Relaxed structures: Al2NP

In Al2NP, one Al atom in 18 (3-fold site) was replaced by Zn or Ge. All runs used one cell of 36 atoms, in which the atoms and the lattice relaxed.

Zn substituting for Al (3-fold site) in Al2NP (P3m1), 1 in 18, relaxed in PBE (VASP):
{"group": "R3m", "cell": {"a": 10.403, "c": 17.583}, "sites": [["Al", "3a", 0, 0, 0.4848], ["Al", "3a", 0, 0, 0.8209], ["Al", "9b", 0.1083, 0.5542, 0.684], ["Al", "9b", 0.111, 0.5555, 0.0166], ["Al", "9b", 0.1111, 0.2222, 0.6836], ["Al", "18c", 0.0043, 0.3367, 0.1526], ["N", "9b", 0.0895, 0.5448, 0.7901], ["N", "9b", 0.1105, 0.5553, 0.1249], ["N", "9b", 0.1109, 0.2219, 0.7918], ["P", "3a", 0, 0, 0.2905], ["P", "3a", 0, 0, 0.6215], ["P", "3a", 0, 0, 0.9577], ["P", "18c", 0.0003, 0.3339, 0.2883], ["Zn", "3a", 0, 0, 0.1563]]}

Ge substituting for Al (3-fold site) in Al2NP (P3m1), 1 in 18, relaxed in PBE (VASP):
{"group": "R3m", "cell": {"a": 10.517, "c": 17.505}, "sites": [["Al", "3a", 0, 0, 0.4831], ["Al", "3a", 0, 0, 0.8234], ["Al", "9b", 0.1031, 0.5516, 0.6844], ["Al", "9b", 0.1091, 0.5545, 0.0151], ["Al", "9b", 0.1102, 0.2205, 0.6844], ["Al", "18c", 0.0024, 0.3258, 0.486], ["Ge", "3a", 0, 0, 0.1492], ["N", "9b", 0.0687, 0.5344, 0.7899], ["N", "9b", 0.1101, 0.2203, 0.7929], ["N", "9b", 0.1102, 0.5551, 0.1239], ["P", "3a", 0, 0, 0.2913], ["P", "3a", 0, 0, 0.621], ["P", "3a", 0, 0, 0.9628], ["P", "18c", 0.0009, 0.3359, 0.2886]]}
